Relaxed structures: K2GeAs2

In K2GeAs2, one As atom in 12 was replaced by Se, Sn or Te. All runs used one cell of 30 atoms, in which the atoms and the lattice relaxed.

K2GeAs2 (C2/c), relaxed in PBE:
{"group": "C2/c", "cell": {"a": 9.732, "b": 13.505, "c": 6.665, "beta": 133.21}, "sites": [["As", "8f", 0.1701, 0.3959, 0.6702], ["Ge", "4e", 0, 0.5, 0.25], ["K", "8f", 0.1652, 0.1419, 0.6652]]}

K2GeAs2 (C2/c), relaxed in r2SCAN:
{"group": "C2/c", "cell": {"a": 9.615, "b": 13.391, "c": 6.569, "beta": 133.09}, "sites": [["As", "8f", 0.1718, 0.397, 0.6718], ["Ge", "4e", 0, 0.5, 0.25], ["K", "8f", 0.1666, 0.1424, 0.6666]]}

Se substituting for As in K2GeAs2 (C2/c), 1 in 12, spin-polarized, relaxed in PBE:
30
Lattice="3.5388 6.7488 3.3401 3.5649 -6.7519 3.3183 7.1267 -0.0353 -13.3415" pbc="T T T"
K 8.287 1.934 -10.076
K 9.489 -4.909 -10.042
As 9.434 -1.459 -10.016
Ge 10.634 0.011 -8.389
As 8.353 -5.321 -6.651
K 8.312 -1.898 -6.681
Se 12.068 -1.488 -6.704
As 4.812 -1.404 -6.664
As 9.431 1.414 -6.695
K 9.469 4.818 -6.714
K 5.958 1.906 -6.648
Ge 3.574 -0.017 -5.003
Ge 10.623 0.067 -4.961
K 5.95 -1.929 -3.333
As 9.437 -1.405 -3.322
As 4.752 1.392 -3.319
K 8.249 1.942 -3.254
Ge 3.551 -0.038 -1.669
Ge 10.69 -0.021 -1.67
K 4.749 -4.87 -0.022
K 8.287 -1.928 0.009
As 4.773 -1.441 -0.009
As 2.317 1.347 0.001
As 9.458 1.378 -0.013
K 5.917 1.883 0.001
As 5.898 5.312 -0.012
Ge 3.551 -0.051 1.658
K 5.919 -1.961 3.344
As 4.786 1.377 3.288
K 4.726 4.786 3.319

Se substituting for As in K2GeAs2 (C2/c), 1 in 12, spin-polarized, relaxed in r2SCAN (doubtful: this method may have relaxed the cell to another structure than the given one):
30
Lattice="3.4745 6.7257 3.3418 3.4966 -6.6705 3.2061 7.1318 -0.1456 -13.2677" pbc="T T T"
K 9.436 -4.977 -10.035
As 9.359 -1.517 -9.982
K 8.265 1.809 -10.045
Ge 10.612 -0.126 -8.392
Se 12.022 -1.598 -6.987
As 9.434 1.324 -6.765
K 9.336 4.76 -6.749
As 8.249 -5.23 -6.62
K 8.3 -1.892 -6.638
As 4.832 -1.393 -6.61
K 5.93 1.888 -6.593
Ge 3.574 -0.056 -4.964
Ge 10.515 0.111 -4.907
K 5.893 -1.955 -3.325
As 9.276 -1.328 -3.307
As 4.726 1.335 -3.295
K 8.156 1.962 -3.207
Ge 3.521 -0.075 -1.675
Ge 10.562 0.008 -1.691
K 4.689 -4.856 -0.101
K 8.201 -1.914 -0.046
As 4.706 -1.444 -0.014
As 2.275 1.294 -0.05
As 9.319 1.364 -0.048
K 5.825 1.846 -0.012
As 5.842 5.261 -0.004
Ge 3.474 -0.056 1.614
K 5.847 -1.967 3.159
As 4.705 1.338 3.233
K 4.66 4.729 3.26

Sn substituting for As in K2GeAs2 (C2/c), 1 in 12, spin-polarized, relaxed in PBE:
30
Lattice="3.5054 6.7759 3.3522 3.6253 -6.8451 3.3653 7.125 -0.0497 -13.4291" pbc="T T T"
As 9.462 -1.481 -10.094
K 8.269 1.646 -10.074
K 9.53 -4.847 -10.038
Ge 10.722 -0.088 -8.426
As 8.34 -5.37 -6.66
K 8.228 -1.909 -6.671
Sn 12.057 -1.664 -6.684
As 4.758 -1.387 -6.726
As 9.488 1.331 -6.734
K 5.923 1.978 -6.727
K 9.405 4.802 -6.613
Ge 3.569 -0.004 -5.027
Ge 10.69 -0.035 -4.995
K 8.288 1.898 -3.365
K 5.927 -1.96 -3.333
As 9.416 -1.4 -3.316
As 4.766 1.389 -3.342
Ge 3.557 -0.04 -1.692
Ge 10.659 -0.025 -1.649
K 4.807 -4.961 0.009
K 8.331 -2.001 -0.015
As 4.788 -1.448 -0.027
As 2.324 1.334 -0.019
K 5.942 1.874 -0.013
As 5.881 5.331 -0.031
As 9.474 1.354 0.051
Ge 3.566 -0.057 1.646
K 5.981 -2.023 3.256
As 4.822 1.305 3.298
K 4.863 4.669 3.337

Sn substituting for As in K2GeAs2 (C2/c), 1 in 12, spin-polarized, relaxed in r2SCAN:
30
Lattice="3.4659 6.7194 3.3062 3.5886 -6.7896 3.3179 7.049 -0.0527 -13.2423" pbc="T T T"
As 9.355 -1.469 -9.955
K 9.419 -4.815 -9.909
K 8.197 1.641 -9.941
Ge 10.606 -0.092 -8.314
As 8.267 -5.341 -6.566
K 8.16 -1.906 -6.577
Sn 11.943 -1.638 -6.59
As 4.719 -1.359 -6.629
As 9.384 1.305 -6.64
K 5.855 1.962 -6.623
K 9.299 4.76 -6.504
Ge 3.526 -0.004 -4.957
Ge 10.575 -0.035 -4.92
K 5.854 -1.951 -3.293
As 9.308 -1.379 -3.267
As 4.725 1.361 -3.295
K 8.208 1.889 -3.307
Ge 3.517 -0.041 -1.67
Ge 10.546 -0.027 -1.625
K 4.766 -4.912 0.007
K 8.249 -1.992 -0.014
As 4.749 -1.423 -0.03
As 2.284 1.303 -0.019
As 9.359 1.327 0.049
K 5.863 1.867 -0.014
As 5.799 5.301 -0.029
Ge 3.527 -0.061 1.623
K 5.903 -2.019 3.195
As 4.773 1.285 3.251
K 4.821 4.623 3.288
